Monoclinic Sn4HfZr3S12 from first principles

Sn4HfZr3S12 was modelled from SnZrS3 (Pnma) by replacing 25% of the Zr by Hf in an ordered pattern.

VASP relaxed the cell in r2SCAN, with PBE PAW potentials (S, Zr_sv, Sn_d, Hf_pv), a 450 eV cutoff, Gaussian smearing of 0.02 eV. That geometry also served for the hybrid HSE06 (VASP).

Computing times, on virtual CPUs of a shared Intel Xeon server
Method | k-points | One run
r2SCAN (VASP) | 3×6×2 | not given
r2SCAN (GPAW) | 3×6×2 | 25 min on 8 CPUs
GLLB-SC (GPAW) | 3×6×2 | 5.5 min on 4 CPUs
CAM-B3LYP (VASP) | 1×3×1 | not given
HSE06 (VASP) | 1×3×1 | not given
One run is the wall time to compute the 20-atom cell from scratch, at fixed geometry with those k-points, plus any analysis of its bands, orbitals and charges, which differs between methods.

The formation energy's elemental references include the S8 molecule.

Band gap (eV): r2SCAN gives 1.24, HSE06 gives 1.68
Formation energy (eV/atom): r2SCAN gives −1.302
Volume per atom (Å³): r2SCAN gives 24.83

In r2SCAN the gap is nearly direct; the valence edge is mainly S p; the conduction edge is mainly Zr d. CAM-B3LYP typically makes a semiconductor's gap 2.5 eV too wide. The hybrid CAM-B3LYP in the program VASP disagrees on the band gap, giving 4.52 eV. PBEsol in the program GPAW disagrees on the band gap, giving 0.72 eV.

At 0 K, the machine-learned potential PET-OMAD-S finds no imaginary vibration in a supercell of 80 atoms.

The crystal is monoclinic (Pm). Its primitive cell in extended XYZ format, in Å:
20
Lattice="9.4408 0 -0.0102 0 3.7316 0 -0.0149 0 14.0973" pbc="T T T"
S 4.856 0.933 5.574
S 4.606 2.799 8.541
S 9.296 2.799 12.59
S 0.129 0.933 1.493
S 6.353 0.933 14.028
S 3.07 2.799 0.059
S 7.74 2.799 6.984
S 1.642 0.933 7.111
S 7.222 0.933 10.046
S 2.205 2.799 4.022
S 6.918 2.799 3.018
S 2.514 0.933 11.067
Hf 6.196 0.933 7.745
Zr 3.221 2.799 6.358
Zr 7.947 2.799 0.687
Zr 1.481 0.933 13.395
Sn 5.224 0.933 2.378
Sn 4.209 2.799 11.707
Sn 8.923 2.799 9.415
Sn 0.506 0.933 4.653